Crystal record: VW3C4 (Fmm2)

This crystal was modelled from MoC (P-6m2) by replacing Mo by V, then replacing 75% of the V by W in an ordered pattern.

r2SCAN: meta-GGA DFT (VASP), gave the structure
PET-OMat-S: machine-learned potential, relaxed for itself

Computing times, on virtual CPUs of a shared AMD EPYC server
Method | k-points | One run
r2SCAN (VASP) | 10×10×10 | not given
r2SCAN (GPAW) | 10×10×10 | 7.2 min on 8 CPUs
r2SCAN-L (VASP) | 10×10×10 | not given
RPA@PBEsol (VASP) | n/a | not given
PET-OMat-S | n/a | under 1 s on 1 CPU
One run is the wall time to compute the 8-atom cell from scratch, at fixed geometry with those k-points, plus any analysis of its bands, orbitals and charges, which differs between methods. The RPA's time for a cell covers about twenty starts of its program, on the primitive cell and several k-meshes, which count as one run.

The formation energy's elemental references include diamond-cubic C. The density of states is a broadened average over interpolated bands, and can be 20% or more from the value at the Fermi level itself.

Property | Method and value
Formation energy (eV/atom) | r2SCAN gives −0.201, PET-OMat-S gives −0.209
Volume per atom (Å³) | r2SCAN gives 10.18, PET-OMat-S gives 10.24
Bulk modulus (GPa) | PET-OMat-S gives 352
Density of states within 0.4 eV of E_F (states/eV per atom) | r2SCAN gives 0.44

It has no band gap in r2SCAN, and the states at the Fermi level are mainly W d and V d.

At 0 K, PET-OMat-S finds no imaginary vibration in a supercell of 64 atoms. Its r2SCAN energy of mixing from VC and WC in the P-6m2 structure is +19 meV/atom. The RPA's numerical error is about 5 meV per atom in a crystal with a clear gap and 15 in one without (40 in a magnetic metal), or at times three times that, so it doesn't resolve smaller differences. In RPA@PBEsol (VASP), at the r2SCAN geometry and so with some strain energy, this crystal's formation energy from the elements is −0.178 eV/atom.

data_VW3C4
_symmetry_space_group_name_H-M 'Fmm2'
_symmetry_Int_Tables_number 42
_cell_length_a 5.603
_cell_length_b 5.788
_cell_length_c 10.042
_cell_angle_alpha 90
_cell_angle_beta 90
_cell_angle_gamma 90
loop_
_atom_site_label
_atom_site_fract_x
_atom_site_fract_y
_atom_site_fract_z
C1 0.25 0.25 0.4177
C2 0.2505 0 0.1654
W1 0 0.2502 0.2505
W2 0 0 0.4998
V1 0 0 0.9995